Relaxed structures: AlBN2

Shear strain was applied to AlBN2 between [11-20] and [1-100]. The strain is the decrease of the right angle between them, in hundredths of a radian. Only the atoms relaxed in the strained cells.

AlBN2 (P3m1), relaxed in BLYP (VASP):
{"group": "P3m1", "cell": {"a": 2.897, "c": 4.697}, "sites": [["Al", "1c", "2/3", "1/3", 0.5064], ["B", "1a", 0, 0, 0.9839], ["N", "1a", 0, 0, 0.659], ["N", "1c", "2/3", "1/3", 0.1007]]}

AlBN2 (P3m1), relaxed in SCAN+rVV10 (VASP):
{"group": "P3m1", "cell": {"a": 2.85, "c": 4.64}, "sites": [["Al", "1c", "2/3", "1/3", 0.5053], ["B", "1a", 0, 0, 0.9853], ["N", "1a", 0, 0, 0.6589], ["N", "1c", "2/3", "1/3", 0.1006]]}

AlBN2 (P3m1), +2.25% shear strain between [11-20] and [1-100], relaxed in PBEsol (Quantum ESPRESSO):
4
Lattice="1.4533 2.4852 0 1.3978 -2.4531 0 0 0 -4.6693" pbc="T T T"
B 2.84 0.03 -4.604
N 0.009 0 -3.086
Al 1.427 0.839 -2.354
N 1.444 0.841 -0.462

AlBN2 (P3m1), +2.25% shear strain between [11-20] and [1-100], relaxed in BLYP (VASP):
4
Lattice="1.4766 2.525 0 1.4202 -2.4924 0 0 0 -4.6971" pbc="T T T"
B 2.879 0.029 -4.621
N 0.007 -0.001 -3.096
Al 1.45 0.852 -2.378
N 1.476 0.857 -0.474

AlBN2 (P3m1), +2.25% shear strain between [11-20] and [1-100], relaxed in r2SCAN (VASP):
4
Lattice="1.4566 2.4907 0 1.4009 -2.4586 0 0 0 -4.6479" pbc="T T T"
B 2.844 0.03 -4.579
N 0.009 0 -3.061
Al 1.431 0.841 -2.35
N 1.45 0.844 -0.468

AlBN2 (P3m1), +2.25% shear strain between [11-20] and [1-100], relaxed in SCAN+rVV10 (VASP):
4
Lattice="1.4528 2.4842 0 1.3973 -2.4522 0 0 0 -4.6404" pbc="T T T"
B 2.837 0.03 -4.572
N 0.009 0 -3.058
Al 1.427 0.839 -2.345
N 1.446 0.841 -0.467

AlBN2 (P3m1), +4.5% shear strain between [11-20] and [1-100], relaxed in PBEsol (Quantum ESPRESSO):
4
Lattice="1.4811 2.5012 0 1.37 -2.4371 0 0 0 -4.6693" pbc="T T T"
B 2.828 0.057 -4.603
N 0.018 -0.002 -3.086
Al 1.429 0.855 -2.354
N 1.464 0.864 -0.463

AlBN2 (P3m1), +4.5% shear strain between [11-20] and [1-100], relaxed in BLYP (VASP):
4
Lattice="1.5048 2.5413 0 1.3919 -2.4761 0 0 0 -4.6971" pbc="T T T"
B 2.857 0.051 -4.619
N 0.014 -0.003 -3.096
Al 1.451 0.868 -2.378
N 1.509 0.887 -0.476

AlBN2 (P3m1), +4.5% shear strain between [11-20] and [1-100], relaxed in r2SCAN (VASP):
4
Lattice="1.4844 2.5068 0 1.3731 -2.4425 0 0 0 -4.6479" pbc="T T T"
B 2.828 0.055 -4.577
N 0.017 -0.002 -3.061
Al 1.433 0.857 -2.35
N 1.474 0.869 -0.469

AlBN2 (P3m1), +4.5% shear strain between [11-20] and [1-100], relaxed in SCAN+rVV10 (VASP):
4
Lattice="1.4806 2.5003 0 1.3695 -2.4362 0 0 0 -4.6404" pbc="T T T"
B 2.821 0.055 -4.57
N 0.018 -0.002 -3.058
Al 1.429 0.855 -2.345
N 1.469 0.866 -0.468

AlBN2 (P3m1), +6.75% shear strain between [11-20] and [1-100], relaxed in PBEsol (Quantum ESPRESSO):
4
Lattice="1.5089 2.5173 0 1.3422 -2.421 0 0 0 -4.6693" pbc="T T T"
B 2.812 0.079 -4.601
N 0.026 -0.004 -3.087
Al 1.43 0.87 -2.353
N 1.489 0.893 -0.465

AlBN2 (P3m1), +6.75% shear strain between [11-20] and [1-100], relaxed in BLYP (VASP):
4
Lattice="1.533 2.5575 0 1.3637 -2.4598 0 0 0 -4.6971" pbc="T T T"
B 2.725 -0.008 -4.591
N 2.879 0.072 -3.105
Al 1.424 0.869 -2.359
N 1.719 1.034 -0.514

AlBN2 (P3m1), +6.75% shear strain between [11-20] and [1-100], relaxed in r2SCAN (VASP):
4
Lattice="1.5123 2.5229 0 1.3452 -2.4265 0 0 0 -4.6479" pbc="T T T"
B 2.805 0.071 -4.574
N 0.024 -0.005 -3.062
Al 1.433 0.872 -2.349
N 1.508 0.904 -0.472

AlBN2 (P3m1), +6.75% shear strain between [11-20] and [1-100], relaxed in SCAN+rVV10 (VASP):
4
Lattice="1.5083 2.5163 0 1.3417 -2.4201 0 0 0 -4.6404" pbc="T T T"
B 2.799 0.072 -4.567
N 0.024 -0.005 -3.059
Al 1.429 0.87 -2.344
N 1.504 0.901 -0.471
